Relaxed structures: Na2VF6

The crystal structure of Na2VF6 was changed from P-3m1 to C2/m or P-31m. The composition was held, and the atoms and the lattice relaxed within each structure's symmetry.

Na2VF6 (P-3m1), spin-polarized, unstable to distortion according to a learned potential, relaxed in PBE (VASP):
{"group": "P-3m1", "cell": {"a": 5.44, "c": 4.506}, "sites": [["F", "6i", 0.1628, 0.3255, 0.7648], ["Na", "2d", "1/3", "2/3", 0.3528], ["V", "1a", 0, 0, 0]]}
